Relaxed structures: GeSb2S2Te2

In GeSb2S2Te2, one Ge atom in 4 was replaced by Cu or Sn. All runs used one cell of 28 atoms, in which the atoms and the lattice relaxed.

GeSb2S2Te2 (R3m), relaxed in rev-vdW-DF2 (VASP):
{"group": "R3m", "cell": {"a": 4.096, "c": 38.927}, "sites": [["Ge", "3a", 0, 0, 0.5728], ["S", "3a", 0, 0, 0.1335], ["S", "3a", 0, 0, 0.2898], ["Sb", "3a", 0, 0, 0.4325], ["Sb", "3a", 0, 0, 0.992], ["Te", "3a", 0, 0, 0.7114], ["Te", "3a", 0, 0, 0.868]]}

GeSb2S2Te2 (R3m), relaxed in r2SCAN+rVV10 (VASP):
{"group": "R3m", "cell": {"a": 4.068, "c": 39.542}, "sites": [["Ge", "3a", 0, 0, 0.4262], ["S", "3a", 0, 0, 0.709], ["S", "3a", 0, 0, 0.8691], ["Sb", "3a", 0, 0, 0.0076], ["Sb", "3a", 0, 0, 0.5691], ["Te", "3a", 0, 0, 0.13], ["Te", "3a", 0, 0, 0.2891]]}

GeSb2S2Te2 (R3m), relaxed in LDA (CP2K):
{"group": "R3m", "cell": {"a": 4.043, "c": 37.794}, "sites": [["Ge", "3a", 0, 0, 0.5731], ["S", "3a", 0, 0, 0.1356], ["S", "3a", 0, 0, 0.2877], ["Sb", "3a", 0, 0, 0.4334], ["Sb", "3a", 0, 0, 0.9911], ["Te", "3a", 0, 0, 0.7113], ["Te", "3a", 0, 0, 0.8677]]}

Cu substituting for Ge in GeSb2S2Te2 (R3m), 1 in 4, relaxed in rev-vdW-DF2 (VASP):
{"group": "R3m", "cell": {"a": 8.16, "c": 39.059}, "sites": [["Cu", "3a", 0, 0, 0.056], ["Ge", "9b", 0.1683, 0.3365, 0.4064], ["S", "3a", 0, 0, 0.6327], ["S", "3a", 0, 0, 0.7898], ["S", "9b", 0.0042, 0.5021, 0.6353], ["S", "9b", 0.0079, 0.5039, 0.7898], ["Sb", "3a", 0, 0, 0.4977], ["Sb", "3a", 0, 0, 0.9379], ["Sb", "9b", 0.1685, 0.3371, 0.2649], ["Sb", "9b", 0.1702, 0.3405, 0.8237], ["Te", "3a", 0, 0, 0.2118], ["Te", "3a", 0, 0, 0.3687], ["Te", "9b", 0.0055, 0.5028, 0.3693], ["Te", "9b", 0.1686, 0.3372, 0.5456]]}

Cu substituting for Ge in GeSb2S2Te2 (R3m), 1 in 4, relaxed in r2SCAN+rVV10 (VASP):
{"group": "R3m", "cell": {"a": 8.122, "c": 39.724}, "sites": [["Cu", "3a", 0, 0, 0.9448], ["Ge", "9b", 0.0058, 0.5029, 0.9264], ["S", "3a", 0, 0, 0.2097], ["S", "3a", 0, 0, 0.3704], ["S", "9b", 0.1703, 0.3406, 0.7], ["S", "9b", 0.1744, 0.3488, 0.5423], ["Sb", "3a", 0, 0, 0.0612], ["Sb", "3a", 0, 0, 0.498], ["Sb", "9b", 0.0049, 0.5025, 0.0702], ["Sb", "9b", 0.0111, 0.5056, 0.5105], ["Te", "3a", 0, 0, 0.6288], ["Te", "3a", 0, 0, 0.7887], ["Te", "9b", 0.0045, 0.5023, 0.7875], ["Te", "9b", 0.1702, 0.3405, 0.9626]]}

Cu substituting for Ge in GeSb2S2Te2 (R3m), 1 in 4, relaxed in LDA (CP2K):
{"group": "R3m", "cell": {"a": 8.045, "c": 37.369}, "sites": [["Cu", "3a", 0, 0, 0.9272], ["Ge", "9b", 0.0071, 0.5036, 0.9285], ["S", "3a", 0, 0, 0.2134], ["S", "3a", 0, 0, 0.3617], ["S", "9b", 0.1698, 0.3396, 0.6954], ["S", "9b", 0.1798, 0.3597, 0.5489], ["Sb", "3a", 0, 0, 0.0626], ["Sb", "3a", 0, 0, 0.5059], ["Sb", "9b", 0.0052, 0.5026, 0.0664], ["Sb", "9b", 0.0067, 0.5034, 0.5108], ["Te", "3a", 0, 0, 0.6325], ["Te", "3a", 0, 0, 0.7878], ["Te", "9b", 0.0109, 0.5055, 0.6311], ["Te", "9b", 0.1668, 0.3337, 0.1219]]}

Sn substituting for Ge in GeSb2S2Te2 (R3m), 1 in 4, relaxed in rev-vdW-DF2 (VASP):
{"group": "R3m", "cell": {"a": 8.244, "c": 39.011}, "sites": [["Ge", "9b", 0.0017, 0.5009, 0.9276], ["S", "3a", 0, 0, 0.2091], ["S", "3a", 0, 0, 0.3672], ["S", "9b", 0.0037, 0.5018, 0.3673], ["S", "9b", 0.0046, 0.5023, 0.2094], ["Sb", "3a", 0, 0, 0.0701], ["Sb", "3a", 0, 0, 0.5096], ["Sb", "9b", 0.1682, 0.3363, 0.4001], ["Sb", "9b", 0.1682, 0.3363, 0.8399], ["Sn", "3a", 0, 0, 0.9253], ["Te", "3a", 0, 0, 0.6318], ["Te", "3a", 0, 0, 0.7885], ["Te", "9b", 0.167, 0.334, 0.1219], ["Te", "9b", 0.1716, 0.3432, 0.9666]]}

Sn substituting for Ge in GeSb2S2Te2 (R3m), 1 in 4, relaxed in r2SCAN+rVV10 (VASP):
{"group": "R3m", "cell": {"a": 8.196, "c": 39.727}, "sites": [["Ge", "9b", 0.1672, 0.3344, 0.4066], ["S", "3a", 0, 0, 0.631], ["S", "3a", 0, 0, 0.7928], ["S", "9b", 0.1709, 0.3417, 0.1246], ["S", "9b", 0.1724, 0.3448, 0.9637], ["Sb", "3a", 0, 0, 0.4876], ["Sb", "3a", 0, 0, 0.9239], ["Sb", "9b", 0.005, 0.5025, 0.4945], ["Sb", "9b", 0.0079, 0.5039, 0.9332], ["Sn", "3a", 0, 0, 0.0766], ["Te", "3a", 0, 0, 0.2111], ["Te", "3a", 0, 0, 0.3702], ["Te", "9b", 0.0017, 0.5009, 0.2106], ["Te", "9b", 0.0077, 0.5038, 0.3692]]}

Sn substituting for Ge in GeSb2S2Te2 (R3m), 1 in 4, relaxed in LDA (CP2K):
{"group": "R3m", "cell": {"a": 8.136, "c": 37.889}, "sites": [["Ge", "9b", 0.0011, 0.5005, 0.9271], ["S", "3a", 0, 0, 0.2114], ["S", "3a", 0, 0, 0.3652], ["S", "9b", 0.0034, 0.5017, 0.3652], ["S", "9b", 0.0043, 0.5021, 0.2114], ["Sb", "3a", 0, 0, 0.0689], ["Sb", "3a", 0, 0, 0.5101], ["Sb", "9b", 0.168, 0.336, 0.8409], ["Sb", "9b", 0.168, 0.336, 0.3993], ["Sn", "3a", 0, 0, 0.9257], ["Te", "3a", 0, 0, 0.6321], ["Te", "3a", 0, 0, 0.7887], ["Te", "9b", 0.1671, 0.3342, 0.1219], ["Te", "9b", 0.1717, 0.3433, 0.9668]]}
